Crystal record: SrCoGeO4 (Pnma)

The starting structure is that of CaMgGeO4 (Pnma), with Mg replaced by Co, and Ca replaced by Sr.

Method
VASP relaxed the atoms and the lattice in PBE+U, with PBE PAW potentials (O, Co, Ge_d, Sr_sv), a 520 eV cutoff, Gaussian smearing of 0.05 eV, U = 3.32 eV on Co d and 2×4×5 k-points along the computed cell's own vectors. r2SCAN was run once at that geometry, with no U, from the same starting spins. The spins are collinear and spin–orbit coupling is left out, so no moment has an orbital part. An atom's moment is the part within a sphere round it, so the atoms' moments needn't add up to the cell's. In a test, such moments on V to Ni lay typically 0.2 to 0.4 μB from measured ordered moments. In a test, a search of spin orders like the one below ended with antiparallel spins for three in four known antiferromagnets, and with parallel ones for seven in eight ferromagnets.

Computing times, on virtual CPUs of a shared Intel Xeon server
Method | k-points | Work | Runs | Total CPU time
PBE+U (VASP) | 2×4×5 | 1 cell of 28 atoms, relaxed | 6 | 9.4 h
r2SCAN (VASP) | 2×4×5 | 1 cell of 28 atoms, fixed geometry | 1 | 2.3 h
A total includes any relaxation, mostly from another method's geometry, and further runs for band edges, spin states, other properties or references, whose cells and meshes can differ.

The PBE+U formation energy is against the pure elements, each relaxed by the same method but with no U on Co. It includes the fitted corrections of Wang et al. (2021) that the Materials Project uses: −0.687 eV for each O and −1.638 eV for each Co. In a test on known compounds, such values lay typically 0.05 eV per atom from measured enthalpies, and over 0.18 in one case of ten. It doesn't show whether the crystal is stable against other compounds.

Results
Net spin moment of the 28-atom cell: PBE+U gives 0.00 μB, r2SCAN gives 0.00 μB
Formation energy: PBE+U gives −2.314 eV/atom
Volume: PBE+U gives 14.52 Å³ per atom

In PBE+U the state given has antiparallel spins that cancel, and a gap at the computed k-points. Its spins started with sizes of 4 μB on Co. The crystal was first relaxed from a start with parallel spins, and two other patterns of signs were then tried at that geometry. The lower lay 3 meV per atom of Co below the first state, so it was relaxed in its turn and is the one given. The first had parallel spins, with a net moment of 12.00 μB for this cell. So small a difference leaves the true order open. The relaxation kept the symmetry of the atoms and their starting spins. Any distortions of under 0.02 Å were then averaged out.

Structure
The crystal is orthorhombic (Pnma). Its 28-atom cell in extended XYZ format, in Å:
28
Lattice="11.8862 0 0 0 6.7272 0 0 0 5.0828" pbc="T T T"
O 10.235 3.096 1.347
O 7.594 3.631 3.889
O 11.186 5.045 3.9
O 4.292 0.267 1.194
O 4.292 3.096 1.194
O 5.09 1.682 3.751
O 7.594 6.46 3.889
O 0.853 5.045 1.21
O 5.243 5.045 3.724
O 10.235 0.267 1.347
O 1.651 3.631 3.735
O 6.796 5.045 1.331
O 11.033 1.682 3.873
O 1.651 6.46 3.735
O 0.7 1.682 1.183
O 6.643 1.682 1.358
Co 0 3.364 0
Co 5.943 0 2.541
Co 5.943 3.364 2.541
Co 0 0 0
Ge 5.091 1.682 0.439
Ge 11.034 1.682 2.102
Ge 0.852 5.045 2.981
Ge 6.795 5.045 4.643
Sr 2.689 1.682 2.679
Sr 8.632 1.682 4.946
Sr 9.197 5.045 2.404
Sr 3.254 5.045 0.137

Spin moments in μB, in the same order of atoms:
PBE+U: 0.03 −0.03 0.00 0.03 −0.03 0.00 0.03 0.00 0.00 −0.03 0.03 0.00 0.00 −0.03 0.00 0.00 2.73 2.73 −2.73 −2.73 0.00 0.00 0.00 0.00 0.00 0.00 0.00 0.00
r2SCAN: 0.04 −0.04 0.00 0.04 −0.04 0.00 0.04 0.00 0.00 −0.04 0.04 0.00 0.00 −0.04 0.00 0.00 2.70 2.70 −2.70 −2.70 0.00 0.00 0.00 0.00 0.00 0.00 0.00 0.00